Relaxed structures: Zr3PbO

In Zr3PbO, every Zr atom was replaced by Ti, Sn or Hf. Each began in the structure of Zr3PbO, and the atoms and the lattice relaxed within its symmetry.

Zr3PbO (Cmcm), relaxed in r2SCAN (VASP):
{"group": "Cmcm", "cell": {"a": 3.595, "b": 11.528, "c": 9.021}, "sites": [["O", "4a", 0, 0, 0], ["Pb", "4c", 0, 0.2492, 0.25], ["Zr", "4c", 0, 0.0418, 0.75], ["Zr", "8f", 0, 0.3753, 0.5386]]}

Zr3PbO (Cmcm), relaxed in OFR2 (VASP):
{"group": "Cmcm", "cell": {"a": 3.555, "b": 11.476, "c": 8.99}, "sites": [["O", "4a", 0, 0, 0], ["Pb", "4c", 0, 0.2493, 0.25], ["Zr", "4c", 0, 0.0404, 0.75], ["Zr", "8f", 0, 0.3756, 0.5378]]}

Hf3PbO (Cmcm), relaxed in OFR2 (VASP):
{"group": "Cmcm", "cell": {"a": 3.246, "b": 11.591, "c": 9.436}, "sites": [["Hf", "4c", 0, 0.0267, 0.75], ["Hf", "8f", 0, 0.3731, 0.5254], ["O", "4a", 0, 0, 0], ["Pb", "4c", 0, 0.2498, 0.25]]}

Ti3PbO (Cmcm), held on the lattice of Zr3PbO, relaxed in PBEsol (Quantum ESPRESSO):
{"group": "Cmcm", "cell": {"a": 3.472, "b": 11.626, "c": 9.015}, "sites": [["O", "4a", 0, 0, 0], ["Pb", "4c", 0, 0.2533, 0.25], ["Ti", "4c", 0, 0.0238, 0.75], ["Ti", "8f", 0, 0.3952, 0.5333]]}
